Relaxed structures: NbS2

A second layer was laid on a sheet of NbS2, in different stackings. The atoms and the in-plane lattice relaxed, and the threefold axis kept the layers from sliding.

A sheet of NbS2, relaxed in PBE+D3(BJ) (GPAW):
3
Lattice="3.3347 0 0 -1.6674 2.888 0 0 0 15.9571" pbc="T T F"
S 1.667 0.963 6.429
Nb 0 0 7.979
S 0 1.925 9.528

A sheet of NbS2, two layers, parallel, S over Nb, relaxed in PBE+D3(BJ) (GPAW):
6
Lattice="3.3261 0 0 -1.6631 2.8805 0 0 0 22.1548" pbc="T T F"
S 0 1.92 6.54
Nb 1.663 0.96 8.096
S 0 0 9.644
S 1.663 0.96 12.511
Nb 0 0 14.059
S 0 1.92 15.615

A sheet of NbS2, two layers, parallel, S over a deeper S, relaxed in PBE+D3(BJ) (GPAW):
6
Lattice="3.3248 0 0 -1.6624 2.8794 0 0 0 22.1548" pbc="T T F"
S 0 1.92 6.646
Nb 1.662 0.96 8.205
S 0 0 9.752
S 0 1.92 12.403
Nb 1.662 0.96 13.95
S 0 0 15.509

A sheet of NbS2, two layers, turned 180°, S over Nb, relaxed in PBE+D3(BJ) (GPAW):
6
Lattice="3.3254 0 0 -1.6627 2.8799 0 0 0 22.1548" pbc="T T F"
S 0 1.92 6.587
Nb 1.663 0.96 8.144
S 0 0 9.694
S 1.663 0.96 12.463
Nb 0 1.92 14.01
S 0 0 15.567

A sheet of NbS2, two layers, turned 180°, S over S, relaxed in PBE+D3(BJ) (GPAW):
6
Lattice="3.3267 0 0 -1.6634 2.881 0 0 0 22.8548" pbc="T T F"
S 0 1.921 6.704
Nb 1.663 0.96 8.263
S 0 0 9.808
S 0 0 13.047
Nb 1.663 0.96 14.591
S 0 1.921 16.151
